Crystal record: CsK3Cl4 (Pm-3m)

This crystal was derived from KCl (Fm-3m) by replacing 25% of the K by Cs in an ordered pattern.

The geometry is from PBE (Quantum ESPRESSO, 45 Ry cutoff) under symmetry constraints. Single-point runs followed with the hybrid HSE06 (VASP) and rSCAN (GPAW). Values from the machine-learned potential PET-MAD-S 1.6 follow a separate relaxation.

Computing times, on virtual CPUs of a shared server
Method | k-points | One run
PBE (Quantum ESPRESSO) | 4×4×4 | 3.8 min on 1 CPU
rSCAN (GPAW) | 4×4×4 | not given
HSE06 (VASP) | 2×2×2 | not given
PET-MAD-S 1.6 | n/a | under 1 s on 1 CPU
One run is the wall time to compute the 8-atom cell from scratch, at fixed geometry with those k-points, plus any analysis of its bands, orbitals and charges, which differs between methods.

Property | Method and value
Band gap (eV) | PBE gives 4.62, HSE06 gives 5.91, rSCAN gives 5.16
Formation energy (eV/atom) | PBE gives −1.970, PET-MAD-S 1.6 gives −2.218
Volume per atom (Å³) | PBE gives 35.86, PET-MAD-S 1.6 gives 34.88
Mean static permittivity | PBE gives 7.0
Bulk modulus (GPa) | PET-MAD-S 1.6 gives 17
Harmonic-mean electron mass (m_e) | rSCAN gives 0.458
Mean electronic permittivity | PBE gives 2.31
Shear modulus (GPa) | PET-MAD-S 1.6 gives 10
Debye temperature from elasticity (K) | PET-MAD-S 1.6 gives 206

In PBE the gap is direct in this ordered cell; the valence edge is mainly Cl p.

At 0 K, PBE finds no imaginary vibration at the zone centre. Its PBE energy of mixing from KCl and CsCl in the Fm-3m structure is +33 meV/atom.

The crystal is cubic (Pm-3m). Its primitive cell in POSCAR format:
CsK3Cl4
1.0
0 0 -6.595
0 -6.595 0
-6.595 0 0
Cl Cs K
4 1 3
Direct
0.5 0.5 0.5
0.5 0 0
0 0.5 0
0 0 0.5
0 0 0
0 0.5 0.5
0.5 0 0.5
0.5 0.5 0

Cs has 6 Cl at 3.30 Å; K has 6 Cl at 3.30 Å.